Relaxed structures: RbLaSe2

Films of RbLaSe2 with (11-20) faces were cut to different thicknesses. Each has the bulk's composition, and bare surfaces. The in-plane lattice was held at the bulk's, and all atoms relaxed.

RbLaSe2 (R-3m), relaxed in HSE06:
{"group": "R-3m", "cell": {"a": 4.459, "c": 23.896}, "sites": [["La", "3b", 0, 0, 0.5], ["Rb", "3a", 0, 0, 0], ["Se", "6c", 0, 0, 0.234]]}

RbLaSe2 (R-3m), relaxed in r2SCAN+D3(BJ):
{"group": "R-3m", "cell": {"a": 4.44, "c": 23.637}, "sites": [["La", "3b", 0, 0, 0.5], ["Rb", "3a", 0, 0, 0], ["Se", "6c", 0, 0, 0.2349]]}

The (11-20) surface of RbLaSe2 (R-3m), 4.4 Å film, relaxed in HSE06:
8
Lattice="8.3709 0.0138 0 -2.3875 7.3452 0 0 0 15.2055" pbc="T T F"
Rb -1.194 3.673 6.361
Se 1.865 1.642 6.463
Se 4.118 5.717 6.463
La 4.185 0.007 7.131
La 2.992 3.679 8.074
Se 5.312 2.044 8.742
Se 0.672 5.315 8.742
Rb 0 0 8.844

The (11-20) surface of RbLaSe2 (R-3m), 4.4 Å film, relaxed in PBEsol:
8
Lattice="8.2383 0 0 -2.3616 7.2657 0 0 0 15.2055" pbc="T T F"
Rb -1.181 3.633 6.379
Se 1.809 1.663 6.504
Se 4.067 5.603 6.504
La 4.119 0 7.048
La 2.938 3.633 8.157
Se 5.248 1.97 8.702
Se 0.628 5.296 8.702
Rb 0 0 8.827

The (11-20) surface of RbLaSe2 (R-3m), 4.4 Å film, relaxed in r2SCAN:
8
Lattice="8.3528 0.0036 0 -2.3913 7.357 0 0 0 15.2055" pbc="T T F"
Rb -1.196 3.678 6.345
Se 1.843 1.661 6.481
Se 4.118 5.7 6.481
La 4.176 0.002 7.089
La 2.981 3.68 8.116
Se 5.314 2.021 8.724
Se 0.648 5.339 8.724
Rb 0 0 8.86

The (11-20) surface of RbLaSe2 (R-3m), 4.4 Å film, relaxed in r2SCAN+D3(BJ):
8
Lattice="8.2853 -0.0025 0 -2.3773 7.3139 0 0 0 15.2055" pbc="T T F"
Rb -1.189 3.657 6.324
Se 1.812 1.656 6.476
Se 4.096 5.655 6.476
La 4.143 -0.001 7.075
La 2.954 3.656 8.13
Se 5.284 1.998 8.729
Se 0.624 5.313 8.729
Rb 0 0 8.882

The (11-20) surface of RbLaSe2 (R-3m), 8.8 Å film, relaxed in HSE06:
16
Lattice="8.3709 0.0138 0 -2.3875 7.3452 0 0 0 19.6164" pbc="T T F"
Rb -1.194 3.673 6.354
Se 1.968 1.812 6.455
Se 4.015 5.547 6.455
La 4.185 0.007 6.853
La 2.992 3.679 8.456
Rb 0 0 8.578
Se 5.363 1.786 8.738
Se 0.621 5.573 8.738
Se 1.814 1.9 10.878
Se 4.169 5.459 10.878
Rb -1.194 3.673 11.038
La 4.185 0.007 11.16
La 2.992 3.679 12.763
Se 5.209 1.874 13.161
Se 0.774 5.485 13.161
Rb 0 0 13.263

The (11-20) surface of RbLaSe2 (R-3m), 8.8 Å film, relaxed in PBEsol:
16
Lattice="8.2383 0 0 -2.3616 7.2657 0 0 0 19.6164" pbc="T T F"
Rb -1.181 3.633 6.425
Se 1.913 1.794 6.518
Se 3.964 5.472 6.518
La 4.119 0 6.835
La 2.938 3.633 8.511
Rb 0 0 8.619
Se 5.28 1.74 8.745
Se 0.597 5.526 8.745
Se 1.778 1.893 10.872
Se 4.099 5.373 10.872
Rb -1.181 3.633 10.997
La 4.119 0 11.106
La 2.938 3.633 12.781
Se 5.145 1.839 13.099
Se 0.732 5.427 13.099
Rb 0 0 13.192

The (11-20) surface of RbLaSe2 (R-3m), 8.8 Å film, relaxed in r2SCAN:
16
Lattice="8.3528 0.0036 0 -2.3913 7.357 0 0 0 19.6164" pbc="T T F"
Rb -1.196 3.678 6.355
Se 1.948 1.813 6.466
Se 4.014 5.548 6.466
La 4.176 0.002 6.821
La 2.981 3.68 8.471
Rb 0 0 8.602
Se 5.355 1.776 8.728
Se 0.606 5.584 8.728
Se 1.802 1.906 10.889
Se 4.159 5.455 10.889
Rb -1.196 3.678 11.015
La 4.176 0.002 11.145
La 2.981 3.68 12.796
Se 5.209 1.869 13.15
Se 0.752 5.492 13.15
Rb 0 0 13.262

The (11-20) surface of RbLaSe2 (R-3m), 8.8 Å film, relaxed in r2SCAN+D3(BJ):
16
Lattice="8.2853 -0.0025 0 -2.3773 7.3139 0 0 0 19.6164" pbc="T T F"
Rb -1.189 3.657 6.355
Se 1.915 1.804 6.468
Se 3.993 5.508 6.468
La 4.143 -0.001 6.813
La 2.954 3.656 8.482
Rb 0 0 8.614
Se 5.32 1.759 8.73
Se 0.588 5.552 8.73
Se 1.776 1.895 10.886
Se 4.132 5.416 10.886
Rb -1.189 3.657 11.002
La 4.143 -0.001 11.134
La 2.954 3.656 12.804
Se 5.182 1.851 13.148
Se 0.726 5.461 13.148
Rb 0 0 13.261

The (11-20) surface of RbLaSe2 (R-3m), 13.2 Å film, relaxed in HSE06:
24
Lattice="8.3709 0.0138 0 -2.3875 7.3452 0 0 0 24.0273" pbc="T T F"
Rb -1.194 3.673 6.305
Se 1.973 1.814 6.446
Se 4.011 5.545 6.446
La 4.185 0.007 6.792
La 2.992 3.679 8.497
Rb 0 0 8.577
Se 5.378 1.776 8.699
Se 0.606 5.583 8.699
Se 1.876 1.957 10.872
Se 4.108 5.402 10.872
La 4.185 0.007 11.014
Rb -1.194 3.673 10.959
La 2.992 3.679 13.013
Rb 0 0 13.068
Se 5.302 1.729 13.155
Se 0.682 5.63 13.155
Se 1.8 1.911 15.329
Se 4.184 5.448 15.329
La 4.185 0.007 15.53
Rb -1.194 3.673 15.45
La 2.992 3.679 17.235
Se 5.205 1.872 17.582
Se 0.779 5.487 17.582
Rb 0 0 17.722

The (11-20) surface of RbLaSe2 (R-3m), 13.2 Å film, relaxed in PBEsol:
24
Lattice="8.2383 0 0 -2.3616 7.2657 0 0 0 24.0273" pbc="T T F"
Rb -1.181 3.633 6.402
Se 1.919 1.795 6.527
Se 3.958 5.471 6.527
La 4.119 0 6.807
Rb 0 0 8.641
La 2.938 3.633 8.562
Se 5.293 1.736 8.731
Se 0.583 5.53 8.731
Se 1.833 1.932 10.89
Se 4.043 5.333 10.89
La 4.119 0 11.004
Rb -1.181 3.633 10.964
La 2.938 3.633 13.024
Rb 0 0 13.064
Se 5.224 1.701 13.137
Se 0.652 5.565 13.137
Se 1.764 1.897 15.296
Se 4.113 5.369 15.296
Rb -1.181 3.633 15.386
La 4.119 0 15.465
La 2.938 3.633 17.22
Se 5.138 1.838 17.5
Se 0.738 5.428 17.5
Rb 0 0 17.625

The (11-20) surface of RbLaSe2 (R-3m), 13.2 Å film, relaxed in r2SCAN:
24
Lattice="8.3528 0.0036 0 -2.3913 7.357 0 0 0 24.0273" pbc="T T F"
Rb -1.196 3.678 6.308
Se 1.953 1.813 6.45
Se 4.008 5.547 6.45
La 4.176 0.002 6.76
La 2.981 3.68 8.502
Rb 0 0 8.597
Se 5.37 1.769 8.687
Se 0.592 5.592 8.687
Se 1.862 1.956 10.875
Se 4.1 5.404 10.875
La 4.176 0.002 11
Rb -1.196 3.678 10.951
La 2.981 3.68 13.028
Rb 0 0 13.077
Se 5.295 1.726 13.152
Se 0.666 5.635 13.152
Se 1.787 1.913 15.34
Se 4.174 5.447 15.34
Rb -1.196 3.678 15.43
La 4.176 0.002 15.525
La 2.981 3.68 17.267
Se 5.204 1.869 17.577
Se 0.758 5.492 17.577
Rb 0 0 17.719

The (11-20) surface of RbLaSe2 (R-3m), 13.2 Å film, relaxed in r2SCAN+D3(BJ):
24
Lattice="8.2853 -0.0025 0 -2.3773 7.3139 0 0 0 24.0273" pbc="T T F"
Rb -1.189 3.657 6.321
Se 1.92 1.803 6.464
Se 3.988 5.509 6.464
La 4.143 -0.001 6.765
La 2.954 3.656 8.52
Rb 0 0 8.624
Se 5.335 1.754 8.7
Se 0.573 5.557 8.7
Se 1.832 1.942 10.88
Se 4.076 5.37 10.88
La 4.143 -0.001 10.998
Rb -1.189 3.657 10.956
La 2.954 3.656 13.029
Rb 0 0 13.071
Se 5.265 1.713 13.147
Se 0.643 5.599 13.147
Se 1.761 1.9 15.327
Se 4.147 5.411 15.327
Rb -1.189 3.657 15.403
La 4.143 -0.001 15.507
La 2.954 3.656 17.262
Se 5.177 1.852 17.564
Se 0.731 5.459 17.564
Rb 0 0 17.706

The (11-20) surface of RbLaSe2 (R-3m), 17.6 Å film, relaxed in HSE06:
32
Lattice="8.3709 0.0138 0 -2.3875 7.3452 0 0 0 28.4382" pbc="T T F"
Rb -1.194 3.673 6.276
Se 1.973 1.816 6.425
Se 4.01 5.543 6.425
La 4.185 0.007 6.757
La 2.992 3.679 8.487
Rb 0 0 8.56
Se 5.378 1.773 8.669
Se 0.605 5.586 8.669
Se 1.882 1.957 10.855
Rb -1.194 3.673 10.911
Se 4.101 5.402 10.855
La 4.185 0.007 10.962
La 2.992 3.679 13.049
Rb 0 0 13.065
Se 5.323 1.727 13.12
Se 0.661 5.632 13.12
Se 1.855 1.959 15.319
Se 4.129 5.4 15.319
La 4.185 0.007 15.39
Rb -1.194 3.673 15.374
Rb 0 0 17.527
La 2.992 3.679 17.477
Se 5.295 1.73 17.583
Se 0.689 5.629 17.583
Se 1.799 1.914 19.769
Se 4.184 5.445 19.769
Rb -1.194 3.673 19.878
La 4.185 0.007 19.951
La 2.992 3.679 21.681
Se 5.204 1.871 22.013
Se 0.78 5.488 22.013
Rb 0 0 22.162

The (11-20) surface of RbLaSe2 (R-3m), 17.6 Å film, relaxed in PBEsol:
32
Lattice="8.2383 0 0 -2.3616 7.2657 0 0 0 28.4382" pbc="T T F"
Rb -1.181 3.633 6.398
Se 1.92 1.797 6.53
Se 3.956 5.469 6.53
La 4.119 0 6.798
Rb 0 0 8.646
La 2.938 3.633 8.573
Se 5.294 1.734 8.726
Se 0.583 5.532 8.726
Se 1.84 1.932 10.896
Rb -1.181 3.633 10.944
Se 4.037 5.334 10.896
La 4.119 0 10.981
Rb 0 0 13.084
Se 5.243 1.702 13.128
La 2.938 3.633 13.072
Se 0.634 5.564 13.128
Se 1.815 1.931 15.31
Se 4.062 5.335 15.31
La 4.119 0 15.366
Rb -1.181 3.633 15.354
Rb 0 0 17.494
Se 5.218 1.701 17.542
La 2.938 3.633 17.457
Se 0.659 5.564 17.542
Se 1.764 1.899 19.712
Se 4.113 5.367 19.712
Rb -1.181 3.633 19.792
La 4.119 0 19.865
La 2.938 3.633 21.64
Se 5.137 1.836 21.909
Se 0.739 5.43 21.909
Rb 0 0 22.04

The (11-20) surface of RbLaSe2 (R-3m), 17.6 Å film, relaxed in r2SCAN:
32
Lattice="8.3528 0.0036 0 -2.3913 7.357 0 0 0 28.4382" pbc="T T F"
Rb -1.196 3.678 6.276
Se 1.954 1.815 6.425
Se 4.007 5.546 6.425
La 4.176 0.002 6.723
La 2.981 3.68 8.488
Rb 0 0 8.576
Se 5.371 1.766 8.655
Se 0.591 5.594 8.655
La 4.176 0.002 10.947
Se 1.868 1.955 10.854
Rb -1.196 3.678 10.904
Se 4.093 5.406 10.854
Rb 0 0 13.07
Se 5.316 1.725 13.115
La 2.981 3.68 13.053
Se 0.645 5.636 13.115
Se 1.841 1.957 15.323
Se 4.12 5.403 15.323
La 4.176 0.002 15.385
Rb -1.196 3.678 15.368
Rb 0 0 17.535
La 2.981 3.68 17.492
Se 5.289 1.727 17.585
Se 0.673 5.633 17.585
Se 1.787 1.916 19.784
Se 4.175 5.445 19.784
Rb -1.196 3.678 19.863
La 4.176 0.002 19.951
La 2.981 3.68 21.715
Se 5.203 1.867 22.013
Se 0.759 5.493 22.013
Rb 0 0 22.162

The (11-20) surface of RbLaSe2 (R-3m), 17.6 Å film, relaxed in r2SCAN+D3(BJ):
32
Lattice="8.2853 -0.0025 0 -2.3773 7.3139 0 0 0 28.4382" pbc="T T F"
Rb -1.189 3.657 6.302
Se 1.921 1.804 6.451
Se 3.987 5.507 6.451
La 4.143 -0.001 6.74
La 2.954 3.656 8.517
Rb 0 0 8.615
Se 5.336 1.752 8.68
Se 0.572 5.56 8.68
Se 1.838 1.94 10.87
Rb -1.189 3.657 10.923
Se 4.07 5.372 10.87
La 4.143 -0.001 10.958
Rb 0 0 13.078
Se 5.285 1.714 13.121
La 2.954 3.656 13.062
Se 0.623 5.597 13.121
Se 1.811 1.941 15.317
Se 4.097 5.371 15.317
La 4.143 -0.001 15.377
Rb -1.189 3.657 15.36
Rb 0 0 17.515
La 2.954 3.656 17.48
Se 5.259 1.715 17.568
Se 0.649 5.597 17.568
Se 1.761 1.903 19.758
Rb -1.189 3.657 19.823
Se 4.147 5.409 19.758
La 4.143 -0.001 19.922
La 2.954 3.656 21.698
Se 5.176 1.851 21.987
Se 0.732 5.461 21.987
Rb 0 0 22.136
